Relaxed structures from a DFT study of interstitial Al in Y2O3 (Ia-3)

They can include metastable forms and reference structures, such as a clean host or a free molecule. Learned potentials proposed many of the starting structures, and made any amorphous part.

A periodic cell (AlO96Y64, charge -1), relaxed in r2SCAN:
161
Lattice="-10.6087 -10.6087 0 -10.6087 0 -10.6087 0 -10.6087 -10.6087" pbc="T T T"
O -12.125 -12.037 -20.231
O -14.88 -14.427 -19.837
O -17.269 -16.942 -19.715
Y -13.611 -15.917 -18.558
Y -12.852 -10.647 -18.549
Al -9.729 -10.848 -18.426
Y -10.643 -7.956 -18.263
Y -15.922 -13.26 -18.219
O -8.941 -9.366 -17.722
O -17.304 -14.877 -17.393
O -14.589 -11.659 -17.389
O -14.845 -17.396 -17.292
O -16.754 -19.701 -17.243
O -11.915 -12.369 -17.193
O -14.473 -14.575 -16.952
O -19.717 -17.286 -16.934
O -12.106 -9.245 -16.895
Y -7.913 -8.316 -15.953
Y -13.254 -18.23 -15.908
Y -21.2 -15.928 -15.913
Y -15.935 -15.945 -15.919
Y -18.561 -13.609 -15.908
Y -10.691 -10.769 -15.868
Y -13.385 -13.017 -15.824
O -17.42 -17.315 -14.867
O -14.428 -9.224 -14.874
O -14.357 -19.839 -14.812
O -12.125 -14.595 -14.824
O -9.137 -12.022 -14.777
O -9.558 -9.163 -14.631
O -11.675 -17.442 -14.521
O -16.94 -14.432 -14.527
O -14.942 -12.062 -14.492
O -11.647 -6.803 -14.54
O -14.554 -16.97 -14.415
O -19.822 -14.875 -14.413
O -9.237 -14.875 -14.439
O -12.015 -11.726 -14.376
O -6.661 -9.584 -14.428
Y -15.915 -18.583 -13.596
Y -10.607 -13.316 -13.572
Y -18.209 -15.915 -13.258
Y -13.598 -10.599 -13.278
Y -8.287 -10.63 -13.274
Y -12.907 -5.312 -13.272
Y -12.939 -15.94 -13.239
Y -2.968 -10.634 -13.227
Y -10.579 -7.971 -12.963
Y -10.606 -18.557 -12.908
Y -15.926 -13.259 -12.896
Y -5.311 -13.276 -12.94
O -11.997 -20.151 -12.125
O -9.223 -16.938 -12.1
O -14.549 -14.87 -12.092
O -6.68 -11.667 -12.107
O -17.276 -11.632 -12.092
O -11.956 -9.565 -12.13
O -9.213 -6.359 -12.117
O -11.658 -14.443 -11.96
O -20.181 -12.098 -11.971
O -9.563 -12.125 -11.966
O -4.302 -9.16 -11.995
O -14.818 -9.09 -12.007
O -6.336 -6.796 -11.983
O -11.649 -3.823 -12
O -6.796 -14.538 -11.663
O -14.377 -11.992 -11.673
O -9.1 -9.236 -11.687
O -12.059 -6.687 -11.676
O -12.104 -17.283 -11.649
O -17.427 -14.522 -11.636
O -3.82 -12.013 -11.647
Y -15.832 -10.588 -10.659
Y -7.937 -18.242 -10.598
Y -10.599 -15.931 -10.599
Y -13.249 -13.617 -10.6
Y -18.542 -12.857 -10.59
Y -7.95 -12.927 -10.608
Y -10.59 -10.621 -10.626
Y -5.294 -10.637 -10.593
Y -0.053 -10.562 -10.609
Y -13.206 -8.29 -10.626
Y -2.711 -8.271 -10.637
Y -7.951 -7.622 -10.613
Y -10.586 -5.284 -10.627
Y -5.321 -5.295 -10.589
Y -13.267 -3.026 -10.621
O -9.103 -14.54 -9.56
O -12.082 -11.997 -9.573
O -17.235 -9.174 -9.624
O -6.808 -9.244 -9.571
O -14.385 -6.673 -9.591
O -3.842 -6.678 -9.568
O -9.149 -3.831 -9.532
O -8.876 -0.567 -9.377
O -1.154 -8.944 -9.312
O -9.547 -17.401 -9.229
O -14.831 -14.456 -9.222
O -16.775 -12.14 -9.249
O -6.358 -12.117 -9.226
O -11.606 -9.116 -9.248
O -9.561 -6.781 -9.245
O -11.971 -14.881 -9.1
O -9.225 -11.653 -9.12
O -14.466 -9.566 -9.13
O -3.937 -9.582 -9.11
O -6.692 -6.36 -9.121
O -12.013 -4.338 -9.143
Y -10.59 -13.271 -8.304
Y -5.303 -7.977 -8.302
Y -15.834 -7.92 -8.336
Y -10.74 -2.76 -8.153
Y -12.871 -10.614 -7.962
Y -7.616 -10.616 -7.957
Y -8.312 -5.306 -7.96
Y -2.983 -5.336 -7.957
Y -8.297 -15.926 -7.949
Y -17.741 -10.628 -7.931
Y -10.597 -7.955 -7.613
Y -5.21 -2.705 -7.576
O -14.446 -11.66 -6.79
O -9.229 -9.578 -6.8
O -11.986 -6.36 -6.793
O -1.375 -6.35 -6.79
O -6.687 -4.254 -6.83
O -9.561 -14.424 -6.678
O -11.601 -12.107 -6.679
O -6.359 -9.117 -6.686
O -4.269 -6.804 -6.687
O -9.625 -3.962 -6.676
O -12.088 -9.232 -6.35
O -9.106 -6.719 -6.354
O -6.82 -11.99 -6.346
O -3.768 -3.954 -6.329
O -6.553 -1.411 -6.261
Y -8.041 -2.886 -5.442
Y -13.202 -12.932 -5.298
Y -10.591 -10.607 -5.294
Y -5.311 -10.602 -5.313
Y -7.953 -8.31 -5.304
Y -2.653 -7.616 -5.307
Y -10.606 -5.353 -5.268
Y -5.33 -5.292 -5.303
Y -15.794 -10.622 -5.236
O -6.799 -6.68 -4.268
O -1.464 -3.936 -4.253
O -9.096 -11.985 -4.246
O -6.367 -3.788 -3.957
O -9.564 -9.11 -3.929
O -4.185 -1.525 -3.904
O -11.954 -11.661 -3.801
O -6.687 -9.552 -3.796
O -3.93 -6.339 -3.818
Y -10.583 -13.263 -2.982
Y -5.303 -7.944 -3.003
Y -7.618 -5.283 -2.68
Y -8.304 -10.593 -2.633
O -3.933 -4.282 -1.514
O -6.348 -6.796 -1.385
O -9.124 -9.194 -1.071
Y -5.31 -5.302 -0.015

A periodic cell (AlO96Y64, atomic moments summing to 0.7 μB), relaxed in r2SCAN:
161
Lattice="-10.6087 -10.6087 0 -10.6087 0 -10.6087 0 -10.6087 -10.6087" pbc="T T T"
Al -20.24 -20.241 -20.241
O -12.235 -12.1 -20.11
O -14.881 -14.432 -19.836
O -17.286 -16.926 -19.687
Y -13.587 -15.894 -18.554
Y -12.888 -10.626 -18.553
Y -15.89 -13.248 -18.215
Y -10.453 -7.945 -18.163
O -17.27 -14.839 -17.379
O -14.507 -11.63 -17.398
O -16.925 -19.687 -17.287
O -14.838 -17.379 -17.27
O -11.625 -12.09 -17.271
O -9.167 -9.622 -17.21
O -12.05 -9.209 -17.014
O -19.687 -17.287 -16.926
O -14.401 -14.516 -16.946
Y -13.247 -18.215 -15.89
Y -15.895 -15.896 -15.896
Y -10.598 -15.9 -15.895
Y -18.553 -13.588 -15.894
Y -13.245 -12.908 -15.897
Y -15.894 -10.599 -15.9
Y -10.594 -10.599 -15.861
Y -5.309 -10.608 -15.912
Y -7.93 -8.299 -15.847
O -14.432 -19.836 -14.882
O -12.096 -14.528 -14.857
O -14.39 -9.23 -14.878
O -17.378 -17.271 -14.839
O -9.109 -11.988 -14.829
O -11.629 -17.398 -14.508
O -16.945 -14.402 -14.515
O -14.857 -12.097 -14.528
O -9.552 -9.103 -14.474
O -11.635 -6.812 -14.538
O -14.515 -16.946 -14.402
O -19.835 -14.882 -14.432
O -9.229 -14.879 -14.39
O -11.981 -11.659 -14.394
O -6.666 -9.559 -14.395
Y -15.893 -18.554 -13.587
Y -10.596 -13.254 -13.583
Y -3.06 -10.681 -13.291
Y -13.583 -10.597 -13.254
Y -12.911 -5.342 -13.274
Y -18.214 -15.891 -13.247
Y -12.907 -15.897 -13.246
Y -8.294 -10.601 -13.232
Y -10.625 -18.553 -12.889
Y -5.341 -13.274 -12.911
Y -15.896 -13.246 -12.908
Y -10.587 -7.946 -12.89
O -12.099 -20.11 -12.236
O -9.208 -17.014 -12.051
O -14.527 -14.858 -12.097
O -20.109 -12.236 -12.1
O -17.27 -11.626 -12.09
O -6.689 -11.64 -12.084
O -11.962 -9.562 -12.091
O -9.202 -6.34 -12.082
O -11.658 -14.394 -11.982
O -9.561 -12.091 -11.963
O -14.829 -9.11 -11.988
O -4.271 -9.113 -11.964
O -6.329 -6.777 -11.971
O -11.627 -3.905 -12.014
O -14.393 -11.982 -11.659
O -12.089 -17.271 -11.626
O -17.397 -14.508 -11.63
O -6.811 -14.538 -11.636
O -3.904 -12.014 -11.627
O -9.091 -9.217 -11.617
O -12.083 -6.69 -11.64
Y -13.29 -3.061 -10.68
Y -15.899 -15.896 -10.599
Y -10.598 -15.861 -10.595
Y -13.253 -13.583 -10.596
Y -18.552 -12.889 -10.626
Y -7.946 -12.89 -10.588
Y -15.86 -10.595 -10.599
Y -10.59 -10.591 -10.591
Y -5.3 -10.61 -10.59
Y -13.231 -8.295 -10.601
Y -2.648 -8.297 -10.635
Y -7.929 -7.598 -10.59
Y -15.912 -5.309 -10.607
Y -10.589 -5.301 -10.609
Y -7.944 -18.164 -10.454
O -9.102 -14.474 -9.553
O -12.09 -11.963 -9.562
O -17.208 -9.168 -9.622
O -14.394 -6.667 -9.559
O -3.787 -6.673 -9.573
O -6.771 -9.213 -9.535
O -9.112 -3.856 -9.534
O -0.841 -9.326 -9.409
O -9.409 -0.842 -9.326
O -9.621 -17.21 -9.168
O -14.878 -14.391 -9.229
O -17.013 -12.051 -9.209
O -6.339 -12.082 -9.203
O -11.616 -9.091 -9.217
O -9.535 -6.772 -9.213
O -11.987 -14.829 -9.11
O -9.216 -11.617 -9.091
O -14.473 -9.553 -9.103
O -3.855 -9.534 -9.113
O -6.661 -6.325 -9.094
O -11.963 -4.271 -9.113
Y -10.6 -13.232 -8.295
Y -15.846 -7.931 -8.298
Y -5.28 -7.94 -8.292
Y -10.634 -2.649 -8.297
Y -2.978 -5.287 -7.953
Y -8.298 -15.847 -7.931
Y -12.889 -10.588 -7.946
Y -7.597 -10.59 -7.93
Y -18.163 -10.454 -7.945
Y -8.292 -5.282 -7.94
Y -10.59 -7.93 -7.598
Y -5.329 -2.63 -7.611
O -14.537 -11.637 -6.812
O -9.212 -9.536 -6.772
O -11.97 -6.33 -6.777
O -1.357 -6.331 -6.807
O -6.687 -4.243 -6.782
O -9.558 -14.395 -6.667
O -11.639 -12.084 -6.69
O -6.324 -9.094 -6.662
O -4.243 -6.783 -6.688
O -9.573 -3.788 -6.673
O -3.829 -3.917 -6.364
O -6.776 -11.972 -6.33
O -12.081 -9.203 -6.34
O -9.094 -6.662 -6.324
O -6.806 -1.358 -6.331
Y -10.607 -15.912 -5.309
Y -13.273 -12.912 -5.342
Y -10.609 -10.59 -5.301
Y -7.939 -8.293 -5.281
Y -2.63 -7.611 -5.329
Y -5.299 -5.3 -5.3
Y -7.953 -2.979 -5.287
O -9.112 -11.965 -4.271
O -1.525 -3.948 -4.295
O -6.782 -6.688 -4.243
O -12.013 -11.628 -3.904
O -9.533 -9.113 -3.856
O -6.363 -3.83 -3.916
O -4.295 -1.526 -3.948
O -6.673 -9.574 -3.788
O -3.916 -6.364 -3.83
Y -10.68 -13.291 -3.061
Y -5.286 -7.954 -2.978
Y -8.296 -10.635 -2.648
Y -7.61 -5.33 -2.63
O -3.947 -4.296 -1.525
O -6.331 -6.807 -1.358
O -9.325 -9.41 -0.841
Y -0.518 -0.519 -0.519

A periodic cell (AlO96Y64, charge +2, atomic moments summing to 0.5 μB), relaxed in r2SCAN:
161
Lattice="-10.6087 -10.6087 0 -10.6087 0 -10.6087 0 -10.6087 -10.6087" pbc="T T T"
O -12.097 -12.033 -20.168
O -14.88 -14.421 -19.829
O -17.304 -16.958 -19.736
Y -13.035 -10.637 -18.557
Al -10.203 -10.567 -18.609
Y -13.577 -15.864 -18.519
Y -15.931 -13.284 -18.219
Y -10.633 -7.736 -18.17
O -11.121 -11.646 -17.584
O -9.214 -9.598 -17.543
O -17.312 -14.872 -17.41
O -14.478 -11.693 -17.37
O -16.905 -19.703 -17.291
O -14.858 -17.4 -17.29
O -19.721 -17.303 -16.956
O -12.109 -9.167 -16.981
O -14.536 -14.55 -16.893
Y -13.245 -18.222 -15.918
Y -21.203 -15.873 -15.878
Y -15.941 -15.941 -15.913
Y -10.64 -15.88 -15.944
Y -18.55 -13.596 -15.913
Y -13.319 -13.052 -15.882
Y -15.91 -10.606 -15.897
Y -7.894 -8.281 -15.909
Y -10.672 -10.497 -15.702
O -14.4 -19.835 -14.85
O -17.427 -17.309 -14.858
O -9.14 -11.928 -14.864
O -14.407 -9.225 -14.882
O -12.12 -14.543 -14.808
O -9.507 -9.05 -14.552
O -11.652 -17.397 -14.532
O -16.958 -14.43 -14.524
O -14.882 -12.117 -14.536
O -12.019 -11.687 -14.494
O -11.641 -6.798 -14.548
O -14.541 -16.957 -14.415
O -19.822 -14.868 -14.417
O -9.234 -14.839 -14.424
O -6.659 -9.559 -14.43
Y -15.906 -18.549 -13.606
Y -10.596 -13.269 -13.595
Y -18.208 -15.907 -13.252
Y -13.608 -10.605 -13.273
Y -3 -10.618 -13.276
Y -12.911 -5.299 -13.268
Y -12.924 -15.921 -13.247
Y -8.26 -10.599 -13.244
Y -10.584 -18.537 -12.938
Y -15.903 -13.268 -12.917
Y -5.299 -13.268 -12.921
Y -10.587 -7.933 -12.914
O -11.956 -9.579 -12.152
O -12.016 -20.138 -12.068
O -9.223 -16.961 -12.102
O -14.532 -14.868 -12.091
O -17.271 -11.655 -12.095
O -6.656 -11.636 -12.1
O -9.198 -6.358 -12.118
O -11.646 -14.408 -11.981
O -20.114 -12.164 -11.996
O -9.541 -12.098 -11.995
O -14.838 -9.107 -12.007
O -4.256 -9.084 -11.982
O -6.321 -6.782 -11.982
O -11.642 -3.797 -12.018
O -6.792 -14.527 -11.657
O -14.395 -11.982 -11.673
O -3.796 -11.976 -11.651
O -9.088 -9.227 -11.66
O -12.076 -6.686 -11.685
O -12.087 -17.294 -11.635
O -17.41 -14.525 -11.626
Y -15.858 -10.592 -10.653
Y -2.72 -8.252 -10.689
Y -10.578 -5.316 -10.661
Y -7.966 -18.238 -10.611
Y -15.904 -15.896 -10.603
Y -10.595 -15.874 -10.625
Y -13.246 -13.592 -10.608
Y -18.522 -12.932 -10.599
Y -7.943 -12.909 -10.606
Y -10.592 -10.605 -10.615
Y -5.302 -10.618 -10.615
Y -13.233 -8.282 -10.618
Y -7.93 -7.613 -10.609
Y -13.277 -3.033 -10.628
O -9.099 -14.52 -9.568
O -12.083 -11.98 -9.567
O -17.337 -9.211 -9.6
O -6.75 -9.222 -9.563
O -14.402 -6.669 -9.578
O -3.789 -6.669 -9.573
O -9.143 -3.89 -9.549
O -11.631 -9.108 -9.252
O -12.019 -4.389 -9.252
O -9.606 -17.381 -9.232
O -14.859 -14.404 -9.226
O -16.91 -12.1 -9.236
O -6.321 -12.085 -9.232
O -9.532 -6.787 -9.246
O -11.974 -14.862 -9.116
O -9.21 -11.642 -9.119
O -14.511 -9.558 -9.129
O -3.832 -9.514 -9.148
O -6.657 -6.341 -9.106
O -9.202 -0.904 -9.056
O -0.584 -9.469 -8.988
Y -10.595 -13.246 -8.297
Y -15.855 -7.907 -8.33
Y -5.297 -7.926 -8.291
Y -10.745 -2.893 -8.26
Y -8.286 -15.882 -7.973
Y -17.932 -10.591 -7.97
Y -12.896 -10.596 -7.963
Y -7.596 -10.598 -7.955
Y -3.004 -5.259 -7.958
Y -8.275 -5.306 -7.95
Y -10.592 -7.948 -7.627
Y -5.265 -2.664 -7.588
O -14.512 -11.636 -6.795
O -9.208 -9.554 -6.8
O -11.98 -6.378 -6.802
O -1.395 -6.257 -6.772
O -6.667 -4.242 -6.793
O -9.556 -14.417 -6.678
O -11.63 -12.093 -6.676
O -6.315 -9.11 -6.684
O -4.262 -6.763 -6.69
O -9.518 -3.816 -6.683
O -6.774 -11.982 -6.351
O -12.085 -9.231 -6.351
O -9.109 -6.669 -6.357
O -3.798 -3.905 -6.333
O -6.738 -1.364 -6.329
Y -13.233 -12.902 -5.307
Y -15.86 -10.607 -5.276
Y -10.586 -10.592 -5.311
Y -7.947 -8.279 -5.314
Y -2.678 -7.576 -5.298
Y -5.311 -5.282 -5.294
Y -7.96 -2.961 -5.308
O -9.093 -11.978 -4.263
O -6.79 -6.668 -4.26
O -1.477 -3.914 -4.266
O -9.541 -9.106 -3.927
O -6.356 -3.788 -3.929
O -4.235 -1.491 -3.92
O -11.96 -11.629 -3.779
O -6.661 -9.557 -3.815
O -3.927 -6.333 -3.809
Y -10.59 -13.274 -3.021
Y -5.302 -7.938 -2.994
Y -8.254 -10.608 -2.678
Y -7.616 -5.293 -2.659
O -3.929 -4.266 -1.504
O -6.362 -6.807 -1.375
O -9.139 -9.271 -1.06
Y -10.667 -10.727 -0.242
Y -5.304 -5.308 -0.003

A periodic cell (AlO48Y32, charge -1), relaxed in r2SCAN:
81
Lattice="0 0 -10.6087 0 10.6087 0 10.6087 0 0" pbc="T T T"
Y 5.334 0.007 -10.585
Y 5.327 5.321 -10.607
Y 2.683 3.05 -10.449
Al 0.966 0.967 -9.647
O 4.018 1.455 -9.582
O 6.84 3.945 -9.58
O 1.507 6.79 -9.532
O 8.984 9.146 -9.485
O 9.75 1.344 -9.378
O 1.24 9.751 -9.268
O 1.035 4.021 -9.159
O 6.323 6.818 -9.243
O 4.202 9.183 -9.187
O 6.789 1.082 -9.107
O 3.954 4.31 -9.067
O 9.25 6.369 -9.14
Y 5.389 2.691 -8.295
Y 10.585 7.984 -8.312
Y 7.644 5.349 -7.972
Y 8.345 0.005 -7.949
Y 3.051 0.165 -7.933
Y 2.321 5.391 -7.921
Y 0.167 2.681 -7.565
Y 5.299 7.988 -7.622
O 9.264 4.297 -6.802
O 3.936 6.396 -6.76
O 6.694 9.6 -6.814
O 4.31 1.547 -6.66
O 6.393 3.852 -6.68
O 1.035 6.842 -6.67
O 9.6 9.141 -6.7
O 1.456 1.033 -6.595
O 9.185 1.429 -6.413
O 6.784 6.702 -6.374
O 1.547 3.954 -6.305
O 3.813 9.264 -6.317
Y 0.006 0.029 -5.28
Y 5.323 0.008 -5.287
Y 7.988 2.993 -5.317
Y 0.008 5.327 -5.292
Y 5.321 5.321 -5.293
Y 2.641 7.644 -5.263
Y 7.946 8.312 -5.349
Y 2.693 2.32 -5.225
O 6.819 1.371 -4.292
O 9.07 6.668 -4.3
O 3.852 3.936 -4.22
O 1.473 9.251 -4.244
O 9.178 9.606 -3.983
O 9.601 3.799 -3.92
O 4.241 6.785 -3.911
O 6.315 9.069 -3.947
O 3.945 1.034 -3.773
O 1.083 1.507 -3.825
O 6.704 4.24 -3.831
O 1.371 6.322 -3.795
Y 5.35 2.642 -2.971
Y 10.458 7.99 -3.011
Y 8.313 5.265 -2.669
Y 2.994 5.3 -2.626
Y 7.602 10.457 -2.624
Y 2.303 10.585 -2.628
Y 0.005 2.664 -2.269
Y 5.265 7.946 -2.302
O 9.145 1.129 -1.629
O 6.669 6.315 -1.544
O 1.128 8.985 -1.469
O 3.916 9.601 -1.473
O 6.37 1.474 -1.365
O 4.297 3.813 -1.352
O 1.429 4.201 -1.43
O 9.606 6.631 -1.436
O 9.143 3.915 -1.014
O 3.801 6.695 -1.012
O 6.631 9.179 -1.007
O 1.342 1.237 -0.863
Y 10.096 10.096 -0.518
Y 7.991 7.603 -0.157
Y 7.983 2.304 -0.028
Y 0.03 5.335 0
Y 2.663 8.346 -0.004

A periodic cell (AlO48Y32, charge -1), relaxed in r2SCAN:
81
Lattice="0 0 -10.6087 0 10.6087 0 10.6087 0 0" pbc="T T T"
Y 5.285 5.312 -10.606
Y 2.626 8.236 -10.541
O 3.848 1.353 -9.61
O 6.739 3.948 -9.617
O 1.451 6.579 -9.606
O 9.153 9.192 -9.59
O 9.26 1.779 -9.405
O 1.053 3.765 -9.315
O 9.17 6.137 -9.337
O 6.614 1.027 -9.169
O 3.915 4.225 -9.152
O 6.34 6.78 -9.228
O 4.347 9.067 -9.245
O 1.561 9.293 -8.736
Y 5.343 2.692 -8.338
Y 10.435 7.611 -8.253
Y 8.278 0.082 -8.067
Y 2.318 5.23 -7.983
Y 7.67 5.401 -7.871
Y 3.326 10.563 -7.945
Y 10.522 2.648 -7.786
Al 0.53 10.406 -7.835
Y 5.368 7.899 -7.579
O 9.197 4.147 -6.85
O 3.922 6.304 -6.835
O 10.038 9.373 -6.802
O 6.803 9.562 -6.818
O 4.347 1.485 -6.681
O 6.338 3.813 -6.696
O 1.145 6.699 -6.717
O 1.531 0.689 -6.648
O 1.473 3.785 -6.454
O 9.149 1.35 -6.352
O 3.947 9.177 -6.314
O 6.666 6.677 -6.212
Y 8.131 8.171 -5.498
Y 10.522 5.333 -5.426
Y 2.673 2.261 -5.329
Y 7.95 2.971 -5.345
Y 5.256 5.264 -5.321
Y 2.639 7.609 -5.338
Y 5.4 10.543 -5.273
Y 10.547 0.081 -5.042
O 6.838 1.343 -4.274
O 3.768 3.875 -4.279
O 9.14 6.674 -4.213
O 1.501 9.23 -4.182
O 9.536 3.791 -3.989
O 1.102 1.533 -3.894
O 1.369 6.337 -3.851
O 4.218 6.764 -3.939
O 6.337 9.065 -3.926
O 3.944 0.987 -3.823
O 6.653 4.222 -3.833
O 9.227 9.482 -3.816
Y 5.287 2.62 -3.038
Y 0.025 7.91 -2.965
Y 2.975 5.281 -2.687
Y 8.266 5.313 -2.717
Y 7.591 10.524 -2.687
Y 2.336 10.582 -2.599
Y 10.589 2.681 -2.358
Y 5.285 7.919 -2.342
O 9.203 1.048 -1.605
O 1.393 4.209 -1.557
O 6.275 1.403 -1.469
O 6.652 6.324 -1.515
O 3.905 9.508 -1.475
O 4.275 3.792 -1.41
O 9.558 6.779 -1.414
O 1.032 9.115 -1.27
O 9.09 3.933 -1.174
O 6.796 9.184 -1.061
O 1.46 1.361 -1.049
O 3.758 6.664 -1.046
Y 7.814 2.421 -0.158
Y 0 5.244 -0.098
Y 5.32 10.563 -0.053
Y 10.488 0.094 -0.041
Y 2.661 2.949 -0.031
Y 7.951 7.561 -0.025

A periodic cell (AlO48Y32, atomic moments summing to 0.5 μB), relaxed in r2SCAN:
81
Lattice="0 0 -10.6087 0 10.6087 0 10.6087 0 0" pbc="T T T"
Y -0.001 5.287 -10.57
Y 7.974 7.587 -10.564
Y 2.66 8.28 -10.584
Y 0.032 10.593 -10.543
O 3.781 1.333 -9.69
O 6.839 3.93 -9.673
O 1.499 6.666 -9.55
O 9.115 9.228 -9.539
O 3.883 4.305 -9.26
O 6.705 0.963 -9.245
O 9.57 1.485 -9.193
O 1.046 3.794 -9.218
O 6.343 6.781 -9.223
O 4.264 9.104 -9.217
O 9.225 6.312 -9.069
O 1.407 9.555 -9.069
Y 5.298 2.641 -8.725
Y 10.605 7.949 -8.29
Y 3.017 0.022 -7.965
Y 2.347 5.287 -7.951
Y 7.569 5.277 -7.953
Y 8.249 0.057 -7.894
Y 0.004 2.636 -7.594
Y 5.318 7.964 -7.608
O 5.836 4.065 -6.978
O 4.108 1.791 -6.883
O 1.409 1.025 -6.775
O 3.916 6.416 -6.782
O 6.717 9.497 -6.757
O 9.128 4.184 -6.739
O 1.046 6.792 -6.686
O 9.585 9.1 -6.676
O 9.243 1.326 -6.294
O 1.458 3.926 -6.344
O 6.832 6.664 -6.329
O 3.863 9.321 -6.317
Al 5.532 2.548 -6.097
Y 10.6 5.315 -5.319
Y 2.654 7.637 -5.318
Y 8.025 8.26 -5.295
Y 0.059 10.54 -5.3
Y 2.581 2.335 -5.249
Y 5.308 5.412 -5.235
Y 5.454 10.524 -5.19
Y 8.132 2.807 -5.125
O 3.744 3.991 -4.258
O 9.146 6.659 -4.232
O 1.537 9.209 -4.218
O 7.086 1.237 -3.994
O 1.032 1.461 -3.9
O 9.67 3.816 -3.88
O 4.24 6.85 -3.914
O 6.425 9.04 -3.891
O 3.949 1.005 -3.822
O 6.756 4.275 -3.83
O 1.389 6.34 -3.838
O 9.307 9.497 -3.784
Y 5.372 2.62 -3.042
Y 0.047 7.92 -2.956
Y 2.983 5.311 -2.654
Y 8.343 5.294 -2.633
Y 2.325 10.592 -2.632
Y 7.742 10.481 -2.526
Y 0.03 2.629 -2.269
Y 5.316 7.935 -2.293
O 1.378 4.272 -1.488
O 6.71 6.339 -1.51
O 3.926 9.521 -1.511
O 9.296 1.007 -1.438
O 6.359 1.458 -1.358
O 4.285 3.8 -1.425
O 9.584 6.787 -1.339
O 1.057 9.102 -1.334
O 1.498 1.364 -1.035
O 9.151 3.902 -1.036
O 3.817 6.684 -1.046
O 6.784 9.149 -0.992
Y 2.632 3.018 -0.059
Y 5.31 5.33 -0.062
Y 5.312 10.545 -0.056
Y 8.001 2.262 -0.035

A periodic cell (AlO48Y32, charge +3), relaxed in HSE06:
81
Lattice="0 0 -10.6087 0 10.6087 0 10.6087 0 0" pbc="T T T"
O 3.859 1.376 -9.587
O 6.758 3.92 -9.597
O 1.464 6.705 -9.572
O 9.087 9.18 -9.554
O 6.742 1.093 -9.176
O 0.979 3.833 -9.24
O 9.178 6.27 -9.156
O 6.306 6.772 -9.23
O 4.274 9.116 -9.238
O 3.879 4.243 -9.13
O 9.995 1.113 -8.974
O 1.338 9.645 -9.017
Y 10.556 7.744 -8.359
Y 5.29 2.695 -8.328
Y 2.303 5.297 -7.965
Y 7.546 5.298 -7.965
Al 0.324 10.601 -7.965
Y 3.224 10.602 -7.965
Y 8.14 10.601 -7.964
Y 10.557 2.85 -7.57
Y 5.292 7.901 -7.602
O 9.994 9.481 -6.954
O 1.337 0.949 -6.911
O 9.178 4.324 -6.775
O 3.88 6.353 -6.8
O 6.741 9.504 -6.752
O 4.274 1.479 -6.692
O 6.306 3.822 -6.701
O 0.98 6.762 -6.69
O 9.085 1.414 -6.376
O 1.464 3.889 -6.357
O 6.757 6.675 -6.333
O 3.86 9.219 -6.343
Y 2.682 2.321 -5.3
Y 7.901 3.014 -5.304
Y 5.252 5.298 -5.303
Y 10.584 5.303 -5.262
Y 2.612 7.63 -5.314
Y 5.296 10.606 -5.268
Y 7.832 8.236 -5.206
Y 10.52 0.095 -5.09
O 6.776 1.368 -4.258
O 3.771 3.912 -4.275
O 9.091 6.684 -4.265
O 1.436 9.266 -4.249
O 1.066 1.541 -3.939
O 9.528 3.801 -3.925
O 4.213 6.794 -3.934
O 6.318 9.086 -3.916
O 3.917 1.038 -3.831
O 6.639 4.262 -3.82
O 1.355 6.356 -3.822
O 9.168 9.54 -3.837
Y 5.264 2.674 -3.013
Y 10.597 7.913 -3.009
Y 2.965 5.297 -2.661
Y 8.258 5.297 -2.661
Y 2.335 10.601 -2.66
Y 7.549 10.602 -2.66
Y 10.597 2.681 -2.312
Y 5.264 7.921 -2.309
O 9.168 1.054 -1.484
O 1.355 4.239 -1.5
O 6.64 6.333 -1.5
O 3.917 9.557 -1.489
O 6.317 1.509 -1.406
O 4.213 3.8 -1.387
O 9.527 6.793 -1.396
O 1.065 9.053 -1.381
O 1.436 1.329 -1.071
O 9.091 3.91 -1.056
O 6.776 9.226 -1.062
O 3.772 6.683 -1.047
Y 10.519 10.5 -0.23
Y 7.831 2.357 -0.117
Y 10.585 5.291 -0.06
Y 5.298 10.597 -0.052
Y 2.612 2.965 -0.006
Y 5.252 5.297 -0.018
Y 7.901 7.582 -0.016
Y 2.681 8.273 -0.022
